Relaxed structures: Au3Ag4In5

In Au3Ag4In5, a fraction x of the Au atoms was replaced by Sn. Every composition used one cell of 12 atoms with 3 of these sites, and the atoms and the lattice relaxed.

Au3Ag4In5 (Cm), relaxed in PBE (CP2K):
{"group": "Cm", "cell": {"a": 9.687, "b": 5.749, "c": 9.646, "beta": 109.7}, "sites": [["Ag", "4b", 0.0261, 0.2549, 0.5125], ["Ag", "4b", 0.476, 0.2477, 0.9791], ["Au", "2a", 0.1949, 0, 0.8887], ["Au", "2a", 0.2628, 0.5, 0.1147], ["Au", "2a", 0.3982, 0.5, 0.6943], ["In", "2a", 0.0733, 0, 0.2678], ["In", "2a", 0.1651, 0.5, 0.8077], ["In", "2a", 0.2281, 0.5, 0.3884], ["In", "2a", 0.3141, 0, 0.6511], ["In", "2a", 0.3594, 0, 0.2039]]}

SnAu2Ag4In5 (Cm), unstable to distortion according to a learned potential, relaxed in PBEsol (VASP):
{"group": "Cm", "cell": {"a": 9.351, "b": 5.82, "c": 9.451, "beta": 105.93}, "sites": [["Ag", "4b", 0.0373, 0.2532, 0.5162], ["Ag", "4b", 0.4688, 0.2451, 0.9851], ["Au", "2a", 0.2556, 0.5, 0.1052], ["Au", "2a", 0.3903, 0.5, 0.693], ["In", "2a", 0.0687, 0, 0.2604], ["In", "2a", 0.1473, 0.5, 0.8013], ["In", "2a", 0.2436, 0.5, 0.389], ["In", "2a", 0.3124, 0, 0.6213], ["In", "2a", 0.3824, 0, 0.2352], ["Sn", "2a", 0.1876, 0, 0.8921]]}

SnAu2Ag4In5 (Cm), unstable to distortion according to a learned potential, relaxed in PBE (CP2K):
{"group": "Cm", "cell": {"a": 9.547, "b": 5.98, "c": 9.753, "beta": 106.93}, "sites": [["Ag", "4b", 0.0404, 0.2536, 0.5182], ["Ag", "4b", 0.4697, 0.2446, 0.9887], ["Au", "2a", 0.2548, 0.5, 0.1053], ["Au", "2a", 0.3873, 0.5, 0.6838], ["In", "2a", 0.0658, 0, 0.2642], ["In", "2a", 0.1566, 0.5, 0.8045], ["In", "2a", 0.2388, 0.5, 0.3837], ["In", "2a", 0.3182, 0, 0.6255], ["In", "2a", 0.376, 0, 0.2327], ["Sn", "2a", 0.1824, 0, 0.8864]]}

Sn2AuAg4In5 (Cm), relaxed in PBEsol (VASP):
{"group": "Cm", "cell": {"a": 9.698, "b": 5.634, "c": 9.431, "beta": 90.21}, "sites": [["Ag", "4b", 0.0006, 0.25, 0.5066], ["Ag", "4b", 0.0016, 0.2497, 0.008], ["Au", "2a", 0.2519, 0, 0.0609], ["In", "2a", 0.0923, 0.5, 0.2547], ["In", "2a", 0.0977, 0, 0.7566], ["In", "2a", 0.2493, 0, 0.3712], ["In", "2a", 0.2506, 0.5, 0.5991], ["In", "2a", 0.4032, 0, 0.7561], ["Sn", "2a", 0.2501, 0.5, 0.9186], ["Sn", "2a", 0.4006, 0.5, 0.2537]]}

Sn2AuAg4In5 (Cm), relaxed in PBE (CP2K):
{"group": "Cm", "cell": {"a": 9.989, "b": 5.771, "c": 9.658, "beta": 90.25}, "sites": [["Ag", "4b", 0.0014, 0.2501, 0.509], ["Ag", "4b", 0.0018, 0.2497, 0.0112], ["Au", "2a", 0.2521, 0, 0.0492], ["In", "2a", 0.0913, 0.5, 0.2573], ["In", "2a", 0.0974, 0, 0.7581], ["In", "2a", 0.2488, 0, 0.3617], ["In", "2a", 0.2514, 0.5, 0.5998], ["In", "2a", 0.4038, 0, 0.7572], ["Sn", "2a", 0.2501, 0.5, 0.9197], ["Sn", "2a", 0.3985, 0.5, 0.2567]]}

Sn3Ag4In5 (Cm), relaxed in PBEsol (VASP):
{"group": "Cm", "cell": {"a": 9.789, "b": 5.627, "c": 9.636, "beta": 90.07}, "sites": [["Ag", "4b", 0.4994, 0.2498, 0.9991], ["Ag", "4b", 0.4998, 0.2499, 0.5016], ["In", "2a", 0.0961, 0.5, 0.7499], ["In", "2a", 0.2495, 0.5, 0.4096], ["In", "2a", 0.2505, 0, 0.5905], ["In", "2a", 0.4027, 0.5, 0.7494], ["In", "2a", 0.4068, 0, 0.2507], ["Sn", "2a", 0.0965, 0, 0.2508], ["Sn", "2a", 0.2494, 0.5, 0.0953], ["Sn", "2a", 0.25, 0, 0.9025]]}

Sn3Ag4In5 (Cm), relaxed in PBE (CP2K):
{"group": "Cm", "cell": {"a": 10.074, "b": 5.745, "c": 9.913, "beta": 90.24}, "sites": [["Ag", "4b", 0.4992, 0.2498, 0.5025], ["Ag", "4b", 0.4995, 0.2497, 0.9986], ["In", "2a", 0.0961, 0.5, 0.7503], ["In", "2a", 0.2491, 0.5, 0.4079], ["In", "2a", 0.2501, 0, 0.5909], ["In", "2a", 0.4027, 0.5, 0.7498], ["In", "2a", 0.4078, 0, 0.2501], ["Sn", "2a", 0.0972, 0, 0.2513], ["Sn", "2a", 0.2498, 0.5, 0.0946], ["Sn", "2a", 0.2498, 0, 0.9031]]}
